Relaxed structures: Ga4GeAs2Se

In Ga4GeAs2Se, a fraction x of the Ga atoms was replaced by Al. Every composition used one cell of 8 atoms with 4 of these sites, and the atoms and the lattice relaxed.

Ga4GeAs2Se (I-42m), relaxed in HSE06 (our DFT code):
{"group": "I-42m", "cell": {"a": 5.715, "c": 11.502}, "sites": [["As", "4d", 0, 0.5, 0.25], ["Ga", "8i", 0.2395, 0.2395, 0.8731], ["Ge", "2a", 0, 0, 0], ["Se", "2b", 0, 0, 0.5]]}

Ga4GeAs2Se (I-42m), relaxed in optB88-vdW (CP2K):
{"group": "I-42m", "cell": {"a": 5.806, "c": 11.718}, "sites": [["As", "4d", 0, 0.5, 0.25], ["Ga", "8i", 0.2384, 0.2384, 0.8731], ["Ge", "2a", 0, 0, 0], ["Se", "2b", 0, 0, 0.5]]}

AlGa3GeAs2Se (Cm), relaxed in PBEsol (our DFT code):
{"group": "Cm", "cell": {"a": 8.046, "b": 8.049, "c": 6.979, "beta": 124.87}, "sites": [["Al", "2a", 0.1268, 0.5, 0.7485], ["As", "4b", 0.0026, 0.2502, 0.5003], ["Ga", "2a", 0.1111, 0, 0.7454], ["Ga", "4b", 0.1305, 0.2376, 0.2539], ["Ge", "2a", 0.4964, 0.5, 0.9971], ["Se", "2a", 0.4996, 0, 0.0006]]}

AlGa3GeAs2Se (Cm), relaxed in r2SCAN (our DFT code):
{"group": "Cm", "cell": {"a": 8.056, "b": 8.062, "c": 6.989, "beta": 124.85}, "sites": [["Al", "2a", 0.1276, 0.5, 0.7487], ["As", "4b", 0.0025, 0.2506, 0.5006], ["Ga", "2a", 0.1099, 0, 0.7448], ["Ga", "4b", 0.1305, 0.2367, 0.2542], ["Ge", "2a", 0.4963, 0.5, 0.9971], ["Se", "2a", 0.0001, 0.5, 0]]}

Al2Ga2GeAs2Se (C2), relaxed in PBEsol (our DFT code) (doubtful: two programs disagree under PBEsol):
{"group": "C2", "cell": {"a": 12.754, "b": 5.692, "c": 5.693, "beta": 116.02}, "sites": [["Al", "4c", 0.1258, 0.2415, 0.3746], ["As", "4c", 0.2499, 0.4953, 0.2506], ["Ga", "4c", 0.1276, 0.7605, 0.8951], ["Ge", "2a", 0, 0.0045, 0], ["Se", "2b", 0, 0.5008, 0.5]]}

Al2Ga2GeAs2Se (C2), relaxed in r2SCAN (our DFT code) (doubtful: two programs disagree under PBEsol):
{"group": "C2", "cell": {"a": 12.77, "b": 5.699, "c": 5.7, "beta": 115.99}, "sites": [["Al", "4c", 0.1257, 0.241, 0.3736], ["As", "4c", 0.2499, 0.4957, 0.2515], ["Ga", "4c", 0.128, 0.7617, 0.8963], ["Ge", "2a", 0, 0.0044, 0], ["Se", "2b", 0, 0.499, 0.5]]}

Al2Ga2GeAs2Se (C2), relaxed in optB88-vdW (CP2K):
{"group": "C2", "cell": {"a": 12.963, "b": 5.781, "c": 5.784, "beta": 115.84}, "sites": [["Al", "4c", 0.1257, 0.2407, 0.3769], ["As", "4c", 0.2499, 0.493, 0.255], ["Ga", "4c", 0.1282, 0.7624, 0.9003], ["Ge", "2a", 0, 0.0113, 0], ["Se", "2b", 0, 0.4966, 0.5]]}

Al3GaGeAs2Se (Cm), relaxed in PBEsol (our DFT code):
{"group": "Cm", "cell": {"a": 8.057, "b": 8.051, "c": 6.983, "beta": 124.85}, "sites": [["Al", "2a", 0.1314, 0.5, 0.7484], ["Al", "4b", 0.1299, 0.2439, 0.2526], ["As", "4b", 0.002, 0.2506, 0.4995], ["Ga", "2a", 0.1054, 0, 0.744], ["Ge", "2a", 0.4995, 0.5, 0.0034], ["Se", "2a", 0.4998, 0, 0]]}

Al3GaGeAs2Se (Cm), relaxed in r2SCAN (our DFT code):
{"group": "Cm", "cell": {"a": 8.068, "b": 8.057, "c": 6.991, "beta": 124.84}, "sites": [["Al", "2a", 0.1323, 0.5, 0.7487], ["Al", "4b", 0.1298, 0.2432, 0.2528], ["As", "4b", 0.0017, 0.251, 0.4992], ["Ga", "2a", 0.1038, 0, 0.7431], ["Ge", "2a", 0.4995, 0.5, 0.0034], ["Se", "2a", 0.0013, 0.5, 0.0009]]}

Al4GeAs2Se (I-42m), relaxed in PBEsol (our DFT code) (doubtful: two programs disagree under PBEsol):
{"group": "I-42m", "cell": {"a": 5.695, "c": 11.456}, "sites": [["Al", "8i", 0.2414, 0.2414, 0.8735], ["As", "4d", 0, 0.5, 0.25], ["Ge", "2a", 0, 0, 0], ["Se", "2b", 0, 0, 0.5]]}

Al4GeAs2Se (I-42m), relaxed in r2SCAN (our DFT code) (doubtful: two programs disagree under PBEsol):
{"group": "I-42m", "cell": {"a": 5.699, "c": 11.467}, "sites": [["Al", "8i", 0.2407, 0.2407, 0.8735], ["As", "4d", 0, 0.5, 0.25], ["Ge", "2a", 0, 0, 0], ["Se", "2b", 0, 0, 0.5]]}
